Relaxed structures: MgTiZn2

One point defect at a time was put into MgTiZn2: Mg vacancy; Ti-on-Zn antisite. The perfect cell has 32 atoms. Its lattice was held, and the atoms relaxed.

MgTiZn2 (P4/mmm), relaxed in r2SCAN+rVV10:
{"group": "P4/mmm", "cell": {"a": 4.35, "c": 3.335}, "sites": [["Mg", "1a", 0, 0, 0], ["Ti", "1c", 0.5, 0.5, 0], ["Zn", "2e", 0, 0.5, 0.5]]}

A neutral Mg vacancy in MgTiZn2 (P4/mmm), 32-atom cell, relaxed in r2SCAN:
{"group": "I4/mmm", "cell": {"a": 8.729, "c": 13.389}, "sites": [["Mg", "2b", 0, 0, 0.5], ["Mg", "4c", 0, 0.5, 0], ["Mg", "4d", 0, 0.5, 0.25], ["Mg", "4e", 0, 0, 0.2499], ["Ti", "8f", 0.25, 0.25, 0.25], ["Ti", "8h", 0.2455, 0.2455, 0.5], ["Zn", "16n", 0, 0.2345, 0.1155], ["Zn", "16n", 0, 0.2483, 0.3735]]}

A neutral Mg vacancy in MgTiZn2 (P4/mmm), 32-atom cell, relaxed in PBEsol:
{"group": "I4/mmm", "cell": {"a": 8.656, "c": 13.402}, "sites": [["Mg", "2b", 0, 0, 0.5], ["Mg", "4c", 0, 0.5, 0], ["Mg", "4d", 0, 0.5, 0.25], ["Mg", "4e", 0, 0, 0.2499], ["Ti", "8f", 0.25, 0.25, 0.25], ["Ti", "8h", 0.245, 0.245, 0.5], ["Zn", "16n", 0, 0.2333, 0.1147], ["Zn", "16n", 0, 0.2483, 0.3734]]}

A neutral Mg vacancy in MgTiZn2 (P4/mmm), 32-atom cell, relaxed in r2SCAN+rVV10:
{"group": "I4/mmm", "cell": {"a": 8.701, "c": 13.342}, "sites": [["Mg", "2b", 0, 0, 0.5], ["Mg", "4c", 0, 0.5, 0], ["Mg", "4d", 0, 0.5, 0.25], ["Mg", "4e", 0, 0, 0.25], ["Ti", "8f", 0.25, 0.25, 0.25], ["Ti", "8h", 0.2455, 0.2455, 0.5], ["Zn", "16n", 0, 0.234, 0.1153], ["Zn", "16n", 0, 0.2483, 0.3735]]}

A neutral Ti-on-Zn antisite in MgTiZn2 (P4/mmm), 32-atom cell, relaxed in r2SCAN:
{"group": "Immm", "cell": {"a": 8.729, "b": 8.729, "c": 13.389}, "sites": [["Mg", "8m", 0.2432, 0, 0.1305], ["Mg", "8m", 0.2489, 0.5, 0.1231], ["Ti", "2b", 0, 0.5, 0.5], ["Ti", "8l", 0, 0.2522, 0.1249], ["Ti", "8l", 0, 0.2539, 0.3761], ["Zn", "2a", 0, 0, 0], ["Zn", "2c", 0, 0, 0.5], ["Zn", "2d", 0, 0.5, 0], ["Zn", "4i", 0, 0, 0.2524], ["Zn", "4j", 0, 0.5, 0.2542], ["Zn", "8k", 0.25, 0.25, 0.25], ["Zn", "8n", 0.2462, 0.2593, 0.5]]}

A neutral Ti-on-Zn antisite in MgTiZn2 (P4/mmm), 32-atom cell, relaxed in PBEsol:
{"group": "Immm", "cell": {"a": 8.656, "b": 8.656, "c": 13.402}, "sites": [["Mg", "8m", 0.2432, 0, 0.1301], ["Mg", "8m", 0.2491, 0.5, 0.1232], ["Ti", "2b", 0, 0.5, 0.5], ["Ti", "8l", 0, 0.252, 0.125], ["Ti", "8l", 0, 0.2548, 0.3769], ["Zn", "2a", 0, 0, 0], ["Zn", "2c", 0, 0, 0.5], ["Zn", "2d", 0, 0.5, 0], ["Zn", "4i", 0, 0, 0.2527], ["Zn", "4j", 0, 0.5, 0.2537], ["Zn", "8k", 0.25, 0.25, 0.25], ["Zn", "8n", 0.2472, 0.2588, 0.5]]}

A neutral Ti-on-Zn antisite in MgTiZn2 (P4/mmm), 32-atom cell, relaxed in r2SCAN+rVV10:
{"group": "Immm", "cell": {"a": 8.701, "b": 8.701, "c": 13.342}, "sites": [["Mg", "8m", 0.2432, 0.5, 0.3695], ["Mg", "8m", 0.249, 0, 0.3768], ["Ti", "2a", 0, 0, 0], ["Ti", "8l", 0, 0.2463, 0.124], ["Ti", "8l", 0, 0.2478, 0.3751], ["Zn", "2b", 0, 0.5, 0.5], ["Zn", "2c", 0, 0, 0.5], ["Zn", "2d", 0, 0.5, 0], ["Zn", "4i", 0, 0, 0.2458], ["Zn", "4j", 0, 0.5, 0.2476], ["Zn", "8k", 0.25, 0.25, 0.25], ["Zn", "8n", 0.2463, 0.2409, 0]]}
